Relaxed structures: MgSnAs2

One point defect at a time was put into MgSnAs2: As vacancy; As interstitial. The perfect cell has 32 atoms. Its lattice was held, and the atoms relaxed.

A neutral As vacancy in MgSnAs2 (I-42d), 32-atom cell, spin-polarized, relaxed in PBEsol (VASP):
{"group": "C2", "cell": {"a": 12.174, "b": 12.174, "c": 13.369, "beta": 117.09}, "sites": [["As", "2a", 0, 0.1889, 0], ["As", "2a", 0, 0.6889, 0], ["As", "2b", 0, 0.9371, 0.5], ["As", "4c", 0.119, 0.6876, 0.7443], ["As", "4c", 0.1204, 0.1911, 0.749], ["As", "4c", 0.122, 0.4447, 0.2535], ["As", "4c", 0.1264, 0.9433, 0.2493], ["As", "4c", 0.2406, 0.6821, 0.5012], ["As", "4c", 0.2483, 0.9386, 0.9974], ["Mg", "4c", 0.1888, 0.5653, 0.1274], ["Mg", "4c", 0.1922, 0.0684, 0.1249], ["Mg", "4c", 0.1924, 0.8157, 0.6306], ["Mg", "4c", 0.2115, 0.2962, 0.6364], ["Sn", "4c", 0.0497, 0.546, 0.3913], ["Sn", "4c", 0.0596, 0.318, 0.8756], ["Sn", "4c", 0.0603, 0.8124, 0.872], ["Sn", "4c", 0.0648, 0.0644, 0.3785]]}

A neutral As interstitial in MgSnAs2 (I-42d), 32-atom cell, spin-polarized, relaxed in PBEsol (VASP):
33
Lattice="6.0872 -6.0872 0 -6.0872 -6.0872 0 -6.0872 0 -11.9026" pbc="T T T"
Sn -3.072 -9.156 -11.889
Mg -6.084 -6.193 -11.854
Sn -3.058 -3.131 -11.898
As -4.715 -10.734 -10.614
As -1.527 -7.533 -10.523
As -7.653 -7.679 -10.396
As -4.555 -4.675 -10.411
Sn -9.317 -6.17 -9.055
Mg -6.024 -2.988 -9.132
Mg -6.063 -9.207 -8.969
Sn -3.006 -6.122 -8.9
As -2.377 -9.942 -8.294
As -4.52 -7.704 -7.445
As -1.522 -4.565 -7.439
As -4.609 -1.616 -7.434
As -6.754 -3.856 -6.584
Sn -0.037 -6.122 -5.979
Mg -3.067 -3.12 -5.91
Sn -5.901 -6.17 -5.824
Mg -3.107 -9.076 -5.745
As 1.511 -4.675 -4.467
As -1.478 -1.592 -4.482
As -1.516 -7.533 -4.356
As -4.415 -4.648 -4.265
Sn 0.028 -9.156 -2.989
Mg 3.041 -6.193 -3.024
Sn 0.014 -3.131 -2.98
Mg -2.956 -6.1 -2.728
As -1.61 -10.646 -1.623
As -4.565 -7.708 -1.488
As 1.522 -7.638 -1.488
As -1.434 -4.559 -1.353
Mg -6.175 -6.1 -0.248
